Cr6Ru4Ni2B (Fd-3m)

The starting structure is that of Mo6Ni6C (Fd-3m), with Mo replaced by Cr, the Ni on one of its sites replaced by Ru, and C replaced by B.

Method
VASP relaxed the atoms and the lattice in PBE, with PBE PAW potentials (B, Cr_pv, Ni_pv, Ru_pv), a 520 eV cutoff, Gaussian smearing of 0.1 eV and 4×4×4 k-points along the computed cell's own vectors. The spins are collinear and spin–orbit coupling is left out, so no moment has an orbital part. An atom's moment is the part within a sphere round it, so the atoms' moments needn't add up to the cell's.

Computing times, on virtual CPUs of a shared Intel Xeon server
Method | k-points | Work | Runs | Total CPU time
PBE (VASP) | 4×4×4 | 1 cell of 26 atoms, relaxed | 3 | 83 min
A total includes any relaxation, mostly from another method's geometry, and further runs for band edges, spin states, other properties or references, whose cells and meshes can differ.

A machine-learned potential finds that the relaxed structure, once disturbed, distorts and gains about 14 meV per atom or more. The PBE formation energy is against the pure elements, each relaxed by the same method, and has no fitted corrections. In a test on known compounds, such values lay typically 0.05 eV per atom from measured enthalpies, and over 0.18 in one case of ten.

Results
Net spin moment of the 26-atom cell: PBE gives 0.00 μB
Formation energy: PBE gives 0.241 eV/atom
Volume: PBE gives 12.27 Å³ per atom

In PBE the state given has no atom with a moment of 0.1 μB or more, and no gap or one of under 0.1 eV. Its spins started with sizes of 3 μB on Cr and 1.5 μB on Ni. The crystal was relaxed from a start with parallel spins. No antiparallel start was tried, and one might keep its moments. The relaxation kept the symmetry of the atoms and their starting spins. Any distortions of under 0.02 Å were then averaged out.

As the formation energy is positive, the crystal is unstable against its elements in this method.

Structure
The crystal is cubic, Fd-3m (No. 227, origin choice 1), with a = 10.845 Å. These and the sites are of the conventional cell, and the computed one has 26 atoms.

Element | Site | Position | Spin moment in PBE (μB)
B | 8a | 0, 0, 0 | 0.00
Cr | 48f | 0, 0, 0.1977 | 0.00
Ni | 16d | 0.1250, 0.1250, 0.6250 | 0.00
Ru | 32e | 0.0934, 0.0934, 0.4066 | 0.00